Au2PdInSn4 (P2/m)

This crystal was modelled from Au2CuInSn4 (P2/m; itself made from AuSn by substitution) by replacing Cu by Pd.

Method
The geometry is from r2SCAN (VASP, 500 eV cutoff) under symmetry constraints. Values from PBEsol (VASP) and the machine-learned potential PET-OMat-S follow a separate relaxation.

Computing times, on virtual CPUs of a shared AMD EPYC server
Method | k-points | One run
r2SCAN (VASP) | 7×8×5 | 3.4 min on 16 CPUs
PBEsol (VASP) | 7×8×5 | 3.3 min on 4 CPUs
LAK (VASP) | 7×8×5 | 13 min on 4 CPUs
PET-OMat-S | n/a | under 1 s on 1 CPU
One run is the wall time to compute the 8-atom cell from scratch, at fixed geometry with those k-points, plus any analysis of its bands, orbitals and charges, which differs between methods.

The density of states is a broadened average over interpolated bands, and can be 20% or more from the value at the Fermi level itself. The k-mesh alone can make changes of about 3% in the density of states, so its trend here is hardly resolved.

Structure
Monoclinic, P2/m (No. 10), with a = 5.587 Å, b = 4.359 Å, c = 7.793 Å, β = 92.5°
Pd 1d (1/2, 0, 0)
In 1f (0, 1/2, 1/2)
Sn 2n (0.732, 1/2, 0.151), 2m (0.297, 0, 0.310)
Au 1a (0, 0, 0), 1h (1/2, 1/2, 1/2)

Properties
Formation energy (eV/atom): r2SCAN gives −0.172, PBEsol gives −0.234, PET-OMat-S gives −0.208
Volume per atom (Å³): r2SCAN gives 23.70, PBEsol gives 23.19, PET-OMat-S gives 24.51
Density of states at E_F (states/eV per atom): r2SCAN gives 0.41, PBEsol gives 0.43

It has no band gap in r2SCAN.

Stability
At 0 K, PET-OMat-S finds almost no stiffness against one strain.